Relaxed structures: InGaS2

In InGaS2, one Ga atom in 7 was replaced by Si, Ge or Cd. All runs used one cell of 28 atoms, in which the atoms and the lattice relaxed.

Si substituting for Ga in InGaS2 (R3m), 1 in 7, relaxed in PBE+D3(BJ) (VASP):
{"group": "R3", "cell": {"a": 9.87, "c": 23.61}, "sites": [["Ga", "9b", 0.052, 0.8185, 0.3825], ["Ga", "9b", 0.138, 0.4305, 0.7169], ["In", "3a", 0, 0, 0.6074], ["In", "9b", 0.0486, 0.8149, 0.2712], ["In", "9b", 0.1409, 0.4294, 0.6057], ["S", "3a", 0, 0, 0.0938], ["S", "3a", 0, 0, 0.8853], ["S", "9b", 0.0447, 0.8219, 0.7566], ["S", "9b", 0.0472, 0.8102, 0.5536], ["S", "9b", 0.1431, 0.4264, 0.8825], ["S", "9b", 0.148, 0.4294, 0.0949], ["Si", "3a", 0, 0, 0.7183]]}

Ge substituting for Ga in InGaS2 (R3m), 1 in 7, relaxed in PBE+D3(BJ) (VASP):
{"group": "R3", "cell": {"a": 9.915, "c": 23.629}, "sites": [["Ga", "9b", 0.0436, 0.8082, 0.3828], ["Ga", "9b", 0.1429, 0.431, 0.7161], ["Ge", "3a", 0, 0, 0.7211], ["In", "3a", 0, 0, 0.6029], ["In", "9b", 0.0468, 0.8088, 0.2717], ["In", "9b", 0.1424, 0.4284, 0.605], ["S", "3a", 0, 0, 0.0928], ["S", "3a", 0, 0, 0.8848], ["S", "9b", 0.0481, 0.8077, 0.5507], ["S", "9b", 0.0507, 0.8006, 0.761], ["S", "9b", 0.1409, 0.4304, 0.0926], ["S", "9b", 0.1425, 0.4292, 0.8849]]}

Cd substituting for Ga in InGaS2 (R3m), 1 in 7, relaxed in PBE+D3(BJ) (VASP):
{"group": "R3", "cell": {"a": 9.975, "c": 23.264}, "sites": [["Cd", "3a", 0, 0, 0.5623], ["Ga", "9b", 0.0481, 0.2359, 0.2353], ["Ga", "9b", 0.1374, 0.7059, 0.5688], ["In", "3a", 0, 0, 0.6818], ["In", "9b", 0.0476, 0.2376, 0.3483], ["In", "9b", 0.1412, 0.7121, 0.6817], ["S", "3a", 0, 0, 0.1927], ["S", "3a", 0, 0, 0.4027], ["S", "9b", 0.0396, 0.2351, 0.8605], ["S", "9b", 0.0453, 0.2374, 0.0684], ["S", "9b", 0.124, 0.7192, 0.1897], ["S", "9b", 0.142, 0.7146, 0.4023]]}
